Relaxed structures from a DFT study of interstitial Au in ZnInGaO4 (R3m)

They can include metastable forms and reference structures, such as a clean host or a free molecule. Learned potentials proposed many of the starting structures, and made any amorphous part.

A periodic cell (AuGa25In25O100Zn25, charge +3), relaxed in r2SCAN:
176
Lattice="-8.2766 -4.7785 8.5883 0 9.557 8.5883 -8.2766 4.7785 -8.5883" pbc="T T T"
Ga -9.931 3.809 -6.068
Ga -6.656 3.811 -6.137
O -8.281 4.777 -6.075
Ga -8.267 6.684 -6.062
O -9.947 3.814 -4.118
O -6.684 3.842 -4.131
O -8.253 6.675 -4.086
In -13.234 1.896 -3.07
In -9.94 1.889 -3.082
In -8.345 4.769 -3.055
In -6.648 7.707 -3.054
In -6.624 1.91 -3.048
In -3.266 1.888 -3.003
In -11.609 4.765 -3.049
In -9.944 7.651 -3.037
In -8.277 10.536 -3.049
O -11.579 2.847 -2
O -8.267 2.856 -2.018
O -4.994 3.041 -1.983
O -9.959 5.734 -1.977
O -8.292 8.624 -1.976
O -6.839 5.859 -1.772
Zn -5.208 4.919 -1.209
Zn -8.287 2.657 -0.081
Zn -11.591 2.834 -0.049
Zn -10.044 5.712 -0.025
Zn -8.314 8.709 -0.023
Zn -4.911 2.627 0.074
Au -7.121 6.022 0.255
O -6.62 1.844 0.549
O -13.246 1.871 0.541
O -9.962 1.867 0.55
O -8.403 4.526 0.535
O -9.901 7.627 0.527
O -6.466 7.88 0.535
O -3.23 1.841 0.565
O -4.699 4.62 0.585
O -11.625 4.727 0.555
O -8.252 10.572 0.556
O -6.769 5.817 2.247
Ga -11.497 -1.011 2.405
O -9.938 5.706 2.447
O -8.258 8.618 2.446
Ga -8.246 -0.983 2.527
Ga -4.951 -0.984 2.523
O -9.893 -0.026 2.467
O -6.603 -0.031 2.501
O -3.303 -0.024 2.511
Ga -13.252 1.944 2.453
Ga -9.953 1.86 2.522
Ga -6.62 1.863 2.537
Ga -3.28 1.877 2.541
O -11.586 2.84 2.524
O -8.296 2.79 2.546
O -4.962 2.82 2.489
O -14.899 2.87 2.513
O -1.638 2.856 2.526
Ga -4.898 4.736 2.492
Ga -14.887 4.783 2.52
Ga -11.603 4.759 2.519
Ga -1.611 4.766 2.542
O -13.233 5.727 2.514
O -3.271 5.75 2.487
Ga -13.219 7.638 2.508
Ga -9.914 7.633 2.505
Ga -3.272 7.665 2.538
O -11.556 8.581 2.487
O -4.912 8.653 2.546
Ga -11.571 10.493 2.508
Ga -8.27 10.534 2.521
Ga -4.933 10.553 2.522
O -9.924 11.462 2.516
O -6.599 11.478 2.524
O -13.197 -0.029 2.617
Ga -8.379 4.67 2.592
Ga -6.581 7.786 2.593
O -11.405 -1.064 4.392
O -5.037 4.818 4.385
O -9.889 7.619 4.442
O -8.262 -0.966 4.478
O -4.963 -0.973 4.467
O -9.978 1.853 4.505
O -6.625 1.896 4.476
O -3.31 1.91 4.476
O -13.293 1.951 4.459
O -14.899 4.794 4.47
O -11.56 4.766 4.463
O -8.244 4.771 4.47
O -1.656 4.777 4.476
O -13.221 7.645 4.453
O -6.601 7.618 4.471
O -3.301 7.653 4.476
O -11.577 10.491 4.453
O -8.254 10.492 4.463
O -4.941 10.578 4.505
In -13.119 -0.075 4.865
In -8.251 -2.884 5.531
In -6.608 -0.022 5.546
In -11.59 2.866 5.54
In -4.974 2.86 5.526
In -13.228 5.749 5.505
In -3.31 5.742 5.526
In -14.882 8.599 5.519
In -11.567 8.587 5.508
In -1.631 8.598 5.547
In -9.892 -0.03 5.586
In -8.271 2.84 5.553
In -9.923 5.728 5.552
In -6.614 5.728 5.614
In -8.27 8.593 5.554
In -4.942 8.607 5.553
O -9.923 -1.919 6.627
O -6.609 -1.928 6.6
O -11.754 0.89 6.606
O -8.277 0.945 6.62
O -4.971 0.953 6.598
O -13.23 3.818 6.57
O -9.923 3.8 6.595
O -6.612 3.808 6.6
O -3.342 3.84 6.575
O -14.877 6.69 6.588
O -11.572 6.681 6.584
O -8.271 6.684 6.604
O -4.95 6.686 6.6
O -1.656 6.693 6.598
O -13.223 9.543 6.566
O -9.919 9.545 6.585
O -6.599 9.557 6.595
O -3.303 9.559 6.62
Zn -13.068 3.936 8.507
Zn -14.873 6.707 8.539
Zn -11.545 6.678 8.542
Zn -13.231 9.549 8.496
Zn -9.903 9.524 8.543
Zn -9.885 -1.939 8.59
Zn -6.622 -1.917 8.553
Zn -8.201 0.958 8.587
Zn -4.969 0.951 8.559
Zn -9.85 3.843 8.568
Zn -6.582 3.809 8.578
Zn -3.302 3.816 8.553
Zn -8.245 6.669 8.58
Zn -4.936 6.661 8.578
Zn -1.653 6.694 8.559
Zn -6.602 9.471 8.568
Zn -3.276 9.489 8.588
Zn -11.355 1.024 8.665
O -6.59 -0.024 9.146
O -4.934 2.848 9.13
O -11.531 2.896 9.137
O -8.241 2.858 9.138
O -9.905 5.731 9.132
O -6.596 5.718 9.126
O -3.28 5.714 9.13
O -13.22 5.78 9.138
O -14.866 8.621 9.128
O -11.591 8.601 9.09
O -8.265 8.575 9.132
O -4.942 8.572 9.137
O -1.619 8.584 9.145
O -8.246 -2.885 9.152
O -9.832 -0.036 9.153
O -8.254 0.958 11.098
Ga -8.247 2.865 11.111
O -9.899 3.818 11.089
O -6.594 3.812 11.079
Ga -9.895 5.717 11.116
Ga -6.598 5.719 11.101
O -11.547 6.664 11.056
O -8.253 6.674 11.087
O -4.944 6.669 11.079
O -6.608 5.725 13.045
O -8.263 2.871 13.055
O -9.917 5.723 13.066
O -8.258 4.773 15.188
Zn -8.272 4.781 17.141

A periodic cell (AuGa9In9O36Zn9, charge +2, atomic moments summing to 0.9 μB), relaxed in r2SCAN:
64
Lattice="-4.966 -8.6013 0 4.966 -8.6013 0 -1.6553 -4.7785 8.5883" pbc="T T T"
Zn 1.714 -8.541 0.002
Zn -0.051 -0.175 0.003
Zn -1.469 -8.81 0.132
Au 0.989 -13.854 0.21
O -0.171 -15.486 0.521
O -1.674 -12.366 0.546
O -3.273 -9.561 0.531
O -1.655 -6.818 0.499
O 1.586 -6.652 0.539
O 1.788 -12.072 0.608
O 0.158 -9.573 0.614
O 3.293 -9.575 0.589
O 0.04 -3.821 0.559
O -1.661 -14.316 2.432
O 1.592 -14.268 2.401
O 0.024 -17.202 2.488
Ga -1.632 -12.412 2.511
O 0.007 -11.452 2.516
Ga -3.291 -9.537 2.518
O -1.618 -8.616 2.48
O 1.686 -8.551 2.542
Ga -1.681 -6.69 2.459
Ga 1.636 -6.652 2.508
O -0.04 -5.726 2.498
Ga 0.017 -3.814 2.507
Ga -0.063 -15.315 2.581
Ga 1.687 -12.313 2.595
O -3.286 -11.444 2.586
O 3.358 -11.42 2.634
Ga 0.059 -9.544 2.58
Ga 3.324 -9.517 2.551
O -1.722 -6.64 4.415
O -1.632 -18.067 4.495
O -3.277 -15.221 4.472
O 0.007 -15.243 4.479
O -4.937 -12.417 4.457
O -1.593 -12.449 4.466
O 1.648 -12.428 4.502
O -3.314 -9.464 4.454
O 0.02 -9.538 4.495
In -3.24 -11.411 5.295
In 3.292 -11.411 5.406
In -0.003 -5.73 5.431
In 0.014 -17.136 5.548
In -1.647 -8.563 5.509
In 1.663 -8.549 5.54
In -1.645 -14.291 5.571
In 1.663 -14.294 5.575
In 0.002 -11.435 5.591
O -4.969 -10.531 6.53
O -1.652 -16.185 6.616
O 0.015 -13.351 6.632
O -1.701 -10.486 6.559
O 1.676 -10.475 6.591
O -3.283 -7.596 6.585
O -0.015 -7.587 6.561
O -1.521 -4.68 6.633
O -3.391 -13.274 6.662
Zn -4.689 -12.083 7.699
Zn -1.732 -10.514 8.524
Zn 1.536 -10.47 8.548
Zn -3.163 -7.59 8.514
Zn 0 -7.648 8.51
Zn -1.689 -16.167 8.564

A periodic cell (AuGa9In9O36Zn9, charge +2, atomic moments summing to 0.9 μB), relaxed in r2SCAN:
64
Lattice="-4.966 -8.6013 0 4.966 -8.6013 0 -1.6553 -4.7785 8.5883" pbc="T T T"
Zn -1.344 -8.593 0.127
Au 4.223 -8.219 0.207
O 0.087 -15.015 0.52
O -1.689 -12.393 0.531
O -3.112 -9.602 0.536
O -1.606 -6.689 0.527
O 1.608 -6.7 0.529
O 0.033 -3.866 0.536
O 1.676 -12.441 0.552
O 3.096 -9.822 0.564
O 0.097 -9.684 0.591
O -0.054 -17.18 2.373
O -1.659 -14.339 2.429
O 1.68 -14.35 2.494
Ga 1.646 -12.452 2.514
Ga -1.677 -12.431 2.503
O -3.318 -11.457 2.503
O -0.012 -11.515 2.527
Ga -3.291 -9.552 2.473
O -1.606 -8.614 2.459
O 1.659 -8.619 2.482
Ga -1.659 -6.709 2.494
Ga 1.683 -6.722 2.487
Ga 0.016 -3.833 2.485
Ga 0.01 -15.215 2.564
O 3.312 -11.526 2.562
Ga 0.029 -9.61 2.563
Ga 3.252 -9.636 2.567
O 0.013 -5.766 2.608
O -3.227 -15.341 4.438
O -4.959 -12.426 4.436
O -3.363 -9.515 4.402
O -1.74 -6.743 4.426
O -1.651 -18.14 4.467
O -0.033 -15.318 4.461
O -1.695 -12.483 4.47
O 1.619 -12.464 4.465
O 0.004 -9.568 4.482
In -0.002 -5.82 5.155
In -3.321 -11.457 5.439
In 3.272 -11.452 5.42
In 1.609 -14.368 5.507
In -0.022 -11.494 5.505
In -1.673 -8.614 5.505
In -0.023 -17.213 5.555
In -1.68 -14.359 5.564
In 1.643 -8.612 5.569
O -1.693 -10.521 6.54
O -0.03 -7.572 6.53
O -1.653 -4.765 6.47
O -1.671 -16.258 6.613
O -3.445 -13.359 6.648
O -0.039 -13.399 6.592
O -4.974 -10.582 6.562
O 1.636 -10.532 6.581
O -3.324 -7.672 6.567
Zn -5.164 -13.24 7.668
Zn -0.078 -13.395 8.539
Zn -1.637 -10.509 8.481
Zn -4.841 -10.44 8.504
Zn 1.567 -10.421 8.532
Zn -3.284 -7.801 8.5
Zn -0.005 -7.649 8.499
Zn -1.646 -16.332 8.57

A periodic cell (AuGa9In9O36Zn9, charge +2, atomic moments summing to 0.9 μB), relaxed in r2SCAN:
64
Lattice="-4.966 -8.6013 0 4.966 -8.6013 0 -1.6553 -4.7785 8.5883" pbc="T T T"
Zn -3.296 -11.475 0.012
Zn -4.786 -8.536 0.072
Zn -1.621 -3.05 0.068
Au 1.025 -8.234 0.185
O -1.683 -6.671 0.543
O 0.047 -15.249 0.556
O 1.646 -12.482 0.555
O -1.662 -12.417 0.588
O -0.186 -9.794 0.572
O 3.583 -9.712 0.614
O -3.28 -9.593 0.586
O 1.769 -6.402 0.57
O 0.046 -3.826 0.586
O 1.616 -8.573 2.393
O 0.016 -17.179 2.508
Ga -0.029 -15.29 2.496
Ga -1.674 -12.409 2.546
Ga 1.645 -12.393 2.495
O 3.303 -11.486 2.511
Ga 3.329 -9.562 2.52
O -1.656 -8.606 2.468
Ga -1.604 -6.715 2.477
O 0.007 -5.723 2.467
O -1.637 -14.307 2.562
O 1.674 -14.341 2.643
O -3.329 -11.453 2.583
O -0.011 -11.494 2.561
Ga -0.056 -9.609 2.581
Ga -3.31 -9.55 2.563
Ga 1.674 -6.609 2.581
Ga -0.002 -3.819 2.563
O -1.705 -18.124 4.433
O -0.076 -15.305 4.448
O 1.632 -12.346 4.447
O -1.549 -6.746 4.433
O -3.351 -15.294 4.484
O -5.024 -12.45 4.515
O -1.685 -12.402 4.5
O -3.314 -9.486 4.516
O -0.013 -9.515 4.484
In 1.692 -14.353 4.959
In -0.038 -17.175 5.528
In -1.72 -14.325 5.51
In -3.339 -11.447 5.518
In -0.037 -11.411 5.511
In 3.272 -11.442 5.525
In -1.67 -8.571 5.604
In 1.628 -8.58 5.558
In -0.029 -5.729 5.606
O -0.076 -13.331 6.526
O -1.673 -16.233 6.582
O -3.358 -13.355 6.613
O -5.007 -10.485 6.564
O -1.695 -10.475 6.613
O 1.64 -10.497 6.581
O -0.025 -7.626 6.641
O -3.371 -7.458 6.621
O -1.843 -4.812 6.621
Zn 1.328 -14.14 7.49
Zn -3.197 -19.032 8.514
Zn -1.666 -16.382 8.515
Zn -4.941 -10.525 8.497
Zn -3.374 -13.382 8.568
Zn -1.683 -10.451 8.567

A periodic cell (AuGa25In25O100Zn25, charge +2, atomic moments summing to 0.9 μB), relaxed in r2SCAN:
176
Lattice="-8.2766 -4.7785 8.5883 0 9.557 8.5883 -8.2766 4.7785 -8.5883" pbc="T T T"
Ga -6.7 3.782 -6.152
Ga -9.947 3.811 -6.058
O -8.301 4.783 -6.098
Ga -8.278 6.69 -6.061
O -6.766 3.699 -4.166
O -9.945 3.818 -4.103
O -8.257 6.678 -4.107
In -3.299 1.828 -3.079
In -13.248 1.91 -3.048
In -9.953 1.899 -3.045
In -6.679 1.853 -3.007
In -11.598 4.773 -3.031
In -8.334 4.77 -3.01
In -9.935 7.647 -3.037
In -6.644 7.698 -3.009
In -8.278 10.524 -3.032
O -6.586 5.713 -2.086
O -11.594 2.86 -1.977
O -8.293 2.857 -1.963
O -9.948 5.743 -1.969
O -8.294 8.61 -1.969
O -5 2.476 -1.744
Au -4.051 4.248 -1.475
Zn -6.659 5.755 -0.083
Zn -11.583 2.882 -0.022
Zn -8.327 2.869 0.002
Zn -9.946 5.746 0.003
Zn -8.294 8.605 0.004
Zn -4.993 8.644 0.003
Zn -6.633 11.454 -0.022
Zn -5.048 2.601 0.295
O -13.253 1.901 0.526
O -8.269 4.782 0.54
O -4.992 4.792 0.493
O -6.62 7.636 0.54
O -6.76 1.824 0.631
O -9.956 1.891 0.568
O -3.257 1.869 0.607
O -11.591 4.785 0.553
O -9.939 7.649 0.558
O -8.285 10.51 0.553
Ga -13.247 1.999 2.435
O -4.98 2.861 2.439
O -3.315 5.747 2.438
Ga -11.597 -0.951 2.504
Ga -8.287 -0.965 2.532
Ga -4.974 -0.961 2.536
O -3.319 -0.017 2.542
Ga -9.948 1.917 2.528
O -14.915 2.885 2.488
O -11.581 2.891 2.474
O -8.309 2.88 2.54
Ga -14.897 4.796 2.53
Ga -11.58 4.798 2.523
Ga -8.266 4.784 2.524
O -13.239 5.737 2.511
O -9.917 5.735 2.498
O -6.576 5.706 2.467
Ga -13.247 7.649 2.524
Ga -9.935 7.646 2.521
Ga -6.621 7.632 2.524
O -11.59 8.602 2.499
O -8.271 8.586 2.499
O -4.994 8.621 2.538
Ga -11.593 10.513 2.524
Ga -8.291 10.494 2.523
Ga -4.98 10.523 2.528
O -6.64 11.45 2.474
O -9.933 11.462 2.512
O -13.304 0.034 2.647
O -9.957 -0.004 2.571
O -6.635 -0.022 2.573
Ga -6.68 1.884 2.586
Ga -3.281 1.884 2.575
O -1.647 2.862 2.551
Ga -4.949 4.766 2.609
Ga -1.619 4.766 2.575
Ga -3.317 7.709 2.586
O -13.21 2.099 4.421
O -8.273 -0.969 4.486
O -4.965 -0.961 4.49
O -11.634 -0.932 4.527
O -9.964 1.931 4.491
O -6.611 1.932 4.494
O -3.333 1.923 4.495
O -14.902 4.79 4.484
O -11.578 4.808 4.475
O -8.254 4.798 4.473
O -4.945 4.764 4.509
O -1.678 4.79 4.494
O -9.941 7.65 4.466
O -6.627 7.614 4.473
O -3.325 7.623 4.493
O -13.25 7.653 4.469
O -11.598 10.514 4.469
O -8.298 10.488 4.475
O -5 10.527 4.491
In -13.471 0.132 4.91
In -9.856 0.029 5.509
In -6.601 -0.003 5.548
In -13.244 5.757 5.543
In -9.926 5.76 5.539
In -14.901 8.604 5.54
In -11.596 8.605 5.528
In -8.296 8.58 5.539
In -1.645 8.583 5.546
In -8.266 -2.875 5.556
In -11.567 2.945 5.581
In -8.271 2.891 5.558
In -4.965 2.866 5.62
In -6.624 5.734 5.587
In -3.311 5.732 5.62
In -4.985 8.582 5.558
O -9.965 -1.894 6.599
O -6.629 -1.912 6.611
O -4.963 0.948 6.624
O -8.235 0.97 6.601
O -13.243 3.84 6.626
O -6.626 3.83 6.634
O -3.302 3.817 6.636
O -9.906 3.868 6.617
O -14.897 6.696 6.612
O -11.59 6.706 6.61
O -8.287 6.694 6.624
O -4.975 6.688 6.634
O -1.648 6.69 6.623
O -9.948 9.549 6.609
O -6.649 9.509 6.617
O -3.303 9.51 6.601
O -13.249 9.558 6.587
O -11.27 1.177 6.842
Zn -13.262 9.566 8.518
Zn -9.915 -1.922 8.587
Zn -6.643 -1.888 8.567
Zn -8.253 0.97 8.565
Zn -4.968 0.963 8.59
Zn -6.637 3.832 8.605
Zn -3.323 3.829 8.605
Zn -9.906 3.89 8.574
Zn -11.6 6.711 8.566
Zn -8.291 6.697 8.588
Zn -4.983 6.698 8.605
Zn -1.662 6.685 8.589
Zn -6.667 9.5 8.573
Zn -3.31 9.526 8.565
Zn -9.957 9.557 8.565
Zn -0.033 9.561 8.567
Zn -11.402 1.157 8.882
O -8.277 -2.869 9.142
O -6.622 0.01 9.15
O -4.981 2.872 9.145
O -3.322 5.744 9.145
O -14.895 8.613 9.115
O -9.871 -0.027 9.195
O -8.308 2.872 9.155
O -11.582 3.029 9.218
O -6.642 5.745 9.15
O -13.238 5.765 9.157
O -9.958 5.775 9.168
O -11.637 8.63 9.172
O -8.324 8.602 9.167
O -4.985 8.625 9.155
O -1.664 8.593 9.15
O -8.267 0.97 11.128
Ga -8.277 2.876 11.123
O -6.626 3.826 11.09
Ga -9.93 5.747 11.12
Ga -6.626 5.736 11.118
O -8.28 6.691 11.106
O -4.972 6.692 11.09
O -9.921 3.844 11.16
O -11.598 6.712 11.159
O -8.273 2.868 13.077
O -9.92 5.735 13.074
O -6.626 5.736 13.063
O -8.282 4.782 15.198

A periodic cell (AuGa25In25O100Zn25, charge +2, atomic moments summing to 0.9 μB), relaxed in r2SCAN:
176
Lattice="-8.2766 -4.7785 8.5883 0 9.557 8.5883 -8.2766 4.7785 -8.5883" pbc="T T T"
Ga -9.937 3.812 -6.064
Ga -6.658 3.798 -6.134
O -8.286 4.778 -6.081
Ga -8.277 6.69 -6.066
O -6.694 3.784 -4.167
O -9.953 3.812 -4.116
O -8.28 6.692 -4.112
In -13.243 1.907 -3.05
In -9.941 1.896 -3.061
In -8.33 4.766 -3.085
In -6.637 7.698 -3.086
In -6.628 1.91 -3.025
In -3.299 1.914 -2.99
In -11.607 4.769 -3.037
In -9.94 7.651 -3.03
In -8.278 10.534 -3.039
O -6.655 5.754 -2.083
O -11.583 2.856 -1.983
O -8.274 2.865 -2.006
O -5.007 3.036 -1.959
O -9.941 5.732 -1.981
O -8.278 8.612 -1.982
Zn -5.265 4.952 -1.078
Zn -8.289 2.702 -0.065
Zn -11.576 2.856 -0.027
Zn -10.051 5.735 -0.027
Zn -8.335 8.706 -0.027
Zn -4.916 2.624 0.081
Au -7.259 6.101 0.179
O -13.243 1.884 0.539
O -3.238 1.836 0.578
O -9.953 1.869 0.558
O -6.629 1.858 0.569
O -8.483 4.538 0.572
O -4.642 4.588 0.625
O -11.632 4.754 0.561
O -9.934 7.648 0.55
O -6.517 7.944 0.571
O -8.277 10.565 0.562
O -6.649 5.749 2.378
Ga -11.534 -0.987 2.452
Ga -8.268 -0.968 2.54
Ga -4.963 -0.971 2.536
O -9.914 -0.011 2.491
O -6.618 -0.021 2.52
O -3.312 -0.019 2.525
Ga -9.942 1.884 2.531
Ga -13.239 1.955 2.454
O -4.97 2.825 2.52
O -14.902 2.875 2.508
O -11.57 2.866 2.496
O -1.655 2.866 2.52
Ga -14.891 4.788 2.524
Ga -11.592 4.779 2.53
Ga -4.927 4.754 2.531
O -13.237 5.736 2.522
O -9.931 5.729 2.491
O -3.278 5.758 2.518
Ga -13.234 7.646 2.527
Ga -9.927 7.643 2.53
O -11.575 8.594 2.51
O -8.272 8.603 2.491
Ga -11.583 10.506 2.527
Ga -8.279 10.517 2.53
Ga -4.948 10.535 2.531
O -9.931 11.462 2.523
O -6.612 11.454 2.497
O -13.226 -0.01 2.625
Ga -6.626 1.878 2.56
Ga -3.293 1.887 2.555
O -8.286 2.812 2.575
Ga -8.333 4.709 2.578
Ga -1.626 4.775 2.554
Ga -6.59 7.727 2.577
Ga -3.285 7.666 2.559
O -4.924 8.637 2.575
O -11.477 -1.019 4.428
O -13.245 1.993 4.421
O -4.997 4.797 4.448
O -8.286 -0.953 4.493
O -4.973 -0.962 4.483
O -9.979 1.872 4.513
O -6.625 1.899 4.501
O -3.311 1.91 4.492
O -14.9 4.802 4.471
O -11.57 4.774 4.476
O -8.255 4.779 4.484
O -1.654 4.779 4.491
O -13.235 7.65 4.472
O -9.913 7.634 4.473
O -6.612 7.626 4.484
O -3.302 7.654 4.5
O -11.587 10.504 4.472
O -8.264 10.499 4.476
O -4.956 10.572 4.512
In -13.205 -0.022 4.954
In -8.273 -2.87 5.543
In -13.234 5.75 5.526
In -14.895 8.603 5.538
In -11.579 8.596 5.529
In -9.929 -0.012 5.599
In -6.624 -0.013 5.561
In -11.59 2.873 5.564
In -8.278 2.854 5.556
In -4.972 2.864 5.554
In -9.927 5.734 5.557
In -6.616 5.731 5.606
In -3.311 5.741 5.553
In -8.274 8.596 5.558
In -4.956 8.609 5.555
In -1.646 8.609 5.561
O -9.941 -1.908 6.637
O -6.623 -1.92 6.612
O -11.755 0.907 6.631
O -8.293 0.956 6.629
O -4.972 0.954 6.614
O -13.24 3.822 6.582
O -9.929 3.811 6.615
O -6.622 3.816 6.619
O -3.326 3.833 6.605
O -14.887 6.691 6.605
O -11.579 6.687 6.601
O -8.275 6.688 6.618
O -4.96 6.694 6.618
O -1.656 6.696 6.612
O -9.926 9.55 6.602
O -13.235 9.552 6.582
O -6.61 9.56 6.615
O -3.319 9.57 6.628
Zn -13.106 3.917 8.522
Zn -13.238 9.554 8.517
Zn -9.903 -1.929 8.602
Zn -6.625 -1.912 8.567
Zn -8.212 0.971 8.594
Zn -4.977 0.962 8.576
Zn -6.603 3.825 8.592
Zn -3.321 3.829 8.577
Zn -9.875 3.853 8.586
Zn -14.883 6.686 8.561
Zn -11.558 6.691 8.561
Zn -8.261 6.68 8.59
Zn -4.957 6.673 8.591
Zn -1.666 6.696 8.575
Zn -9.919 9.531 8.561
Zn -6.619 9.491 8.586
Zn -3.291 9.493 8.594
Zn -11.355 1.032 8.672
O -4.956 2.863 9.148
O -9.918 5.743 9.149
O -6.613 5.73 9.149
O -3.301 5.729 9.147
O -13.216 5.774 9.147
O -14.874 8.614 9.127
O -11.603 8.61 9.121
O -8.278 8.584 9.149
O -8.256 -2.88 9.151
O -9.831 -0.026 9.165
O -6.6 -0.014 9.15
O -11.546 2.9 9.157
O -8.258 2.87 9.153
O -4.958 8.583 9.152
O -1.632 8.589 9.15
O -8.261 0.966 11.111
Ga -8.262 2.872 11.124
O -9.913 3.829 11.107
O -6.609 3.822 11.099
Ga -9.917 5.732 11.128
Ga -6.614 5.73 11.12
O -11.569 6.68 11.08
O -8.269 6.685 11.107
O -4.959 6.68 11.1
O -8.275 2.876 13.07
O -9.939 5.739 13.081
O -6.622 5.734 13.065
O -8.271 4.783 15.199
Zn -8.278 4.781 17.154

A periodic cell (AuGa25In25O100Zn25, charge +1), relaxed in r2SCAN:
176
Lattice="-8.2766 -4.7785 8.5883 0 9.557 8.5883 -8.2766 4.7785 -8.5883" pbc="T T T"
Ga -9.931 3.823 -6.059
Ga -6.628 3.819 -6.064
O -8.279 4.777 -6.081
Ga -8.284 6.686 -6.064
O -9.935 3.823 -4.108
O -6.647 3.808 -4.115
O -8.303 6.679 -4.115
In -5.009 4.733 -3.055
In -6.684 7.635 -3.052
In -13.24 1.915 -3.014
In -9.935 1.918 -3.038
In -6.625 1.911 -3.027
In -3.305 1.909 -3.036
In -11.585 4.776 -3.039
In -8.292 4.773 -3.029
In -9.936 7.646 -3.029
In -8.277 10.521 -3.034
O -4.969 2.848 -1.969
O -11.584 2.872 -1.97
O -8.283 2.866 -1.965
O -9.939 5.734 -1.967
O -6.64 5.725 -1.972
O -8.297 8.611 -1.969
Zn -3.369 5.497 -0.052
Zn -9.953 0.039 -0.001
Zn -6.58 0.049 -0.005
Zn -4.975 2.815 -0.007
Zn -1.645 2.841 -0.005
Zn -11.59 2.867 -0.018
Zn -8.288 2.876 -0.003
Zn -13.221 5.698 0
Zn -9.932 5.725 -0.008
Zn -6.629 5.731 -0.005
Zn -11.526 8.616 -0.008
Zn -8.325 8.62 -0.007
Zn -5.192 8.668 -0.043
Zn -6.638 11.492 -0.003
O -13.241 1.916 0.547
O -9.947 1.939 0.585
O -6.64 1.929 0.576
O -3.308 1.902 0.558
O -5.028 4.699 0.575
O -11.57 4.755 0.585
O -8.289 4.776 0.576
O -9.928 7.623 0.576
O -6.72 7.633 0.573
O -8.284 10.521 0.557
O -3.82 7.341 0.665
Ga -11.585 -0.962 2.527
Ga -4.961 -0.956 2.539
O -13.246 -0.015 2.495
O -6.6 0.009 2.537
O -3.309 -0.003 2.51
Ga -13.276 1.894 2.487
Ga -9.933 1.921 2.539
Ga -6.611 1.913 2.533
Ga -3.305 1.908 2.529
O -14.915 2.873 2.496
O -4.956 2.854 2.537
O -1.655 2.867 2.499
Ga -14.903 4.785 2.527
Ga -11.58 4.773 2.538
Ga -8.262 4.787 2.527
Ga -4.964 4.769 2.534
Ga -1.65 4.773 2.533
O -6.604 5.745 2.51
Ga -3.342 7.626 2.543
Ga -9.927 7.655 2.532
Ga -6.627 7.654 2.535
O -11.569 8.616 2.538
O -8.282 8.617 2.536
Ga -11.585 10.517 2.538
Ga -8.278 10.52 2.529
Ga -4.968 10.521 2.534
O -9.934 11.471 2.511
O -6.622 11.469 2.496
Ga -8.266 -0.919 2.571
O -9.937 0.02 2.554
O -11.611 2.853 2.591
O -8.274 2.865 2.557
O -13.228 5.72 2.551
O -9.934 5.738 2.563
O -3.298 5.698 2.572
Ga -13.207 7.638 2.571
O -4.989 8.632 2.554
O -13.344 1.856 4.437
O -11.591 -0.971 4.469
O -4.961 -0.964 4.488
O -8.274 -0.928 4.51
O -6.585 1.898 4.484
O -3.291 1.903 4.48
O -9.937 1.956 4.526
O -14.914 4.787 4.47
O -11.558 4.754 4.525
O -8.234 4.803 4.467
O -4.957 4.782 4.484
O -1.632 4.773 4.486
O -13.221 7.636 4.51
O -9.927 7.691 4.483
O -6.612 7.658 4.482
O -3.288 7.665 4.47
O -11.594 10.524 4.488
O -8.275 10.537 4.48
O -4.962 10.535 4.486
In -11.713 2.797 5.365
In -8.27 -2.863 5.546
In -8.2 2.865 5.492
In -4.927 2.867 5.534
In -3.296 5.739 5.53
In -9.899 5.804 5.483
In -6.592 5.754 5.548
In -14.893 8.608 5.55
In -8.259 8.639 5.533
In -4.956 8.616 5.54
In -9.936 -0.002 5.559
In -6.607 0 5.579
In -13.249 5.735 5.564
In -11.583 8.618 5.578
In -1.65 8.607 5.58
O -9.929 -1.92 6.612
O -6.623 -1.907 6.625
O -11.642 0.896 6.561
O -8.28 0.983 6.611
O -4.951 0.961 6.624
O -13.324 3.807 6.564
O -6.55 3.836 6.607
O -3.297 3.836 6.618
O -14.906 6.7 6.613
O -11.566 6.678 6.608
O -8.232 6.748 6.603
O -4.942 6.705 6.614
O -1.653 6.695 6.614
O -13.241 9.557 6.626
O -9.923 9.571 6.624
O -6.606 9.566 6.62
O -3.305 9.561 6.617
O -9.485 4.087 6.698
Au -10.854 3.293 7.913
Zn -6.331 3.802 8.538
Zn -8.149 6.957 8.531
Zn -6.632 -1.903 8.587
Zn -8.278 0.969 8.577
Zn -8.831 4.463 8.608
Zn -11.576 6.685 8.573
Zn -4.955 6.697 8.58
Zn -1.661 6.697 8.583
Zn -13.242 9.547 8.588
Zn -3.307 9.549 8.586
O -8.273 -2.875 9.144
O -9.928 -0.009 9.135
O -6.614 0.009 9.148
O -13.245 5.747 9.131
O -6.668 5.711 9.124
O -14.904 8.611 9.144
O -11.576 8.606 9.148
O -1.655 8.601 9.144
O -4.838 2.814 9.193
O -8.007 2.858 9.176
O -3.314 5.734 9.15
O -9.805 5.981 9.177
O -4.97 8.6 9.15
O -8.261 8.741 9.195
O -9.947 3.815 10.935
O -8.286 0.965 11.072
Ga -8.251 2.872 11.128
O -6.57 3.841 11.148
Ga -6.611 5.741 11.139
Ga -9.915 5.756 11.127
O -11.584 6.678 11.074
O -4.968 6.689 11.074
O -8.236 6.727 11.157
O -8.289 2.886 13.055
O -9.924 5.717 13.053
O -6.607 5.743 13.09
O -8.272 4.783 15.2
Zn -8.279 4.778 17.167
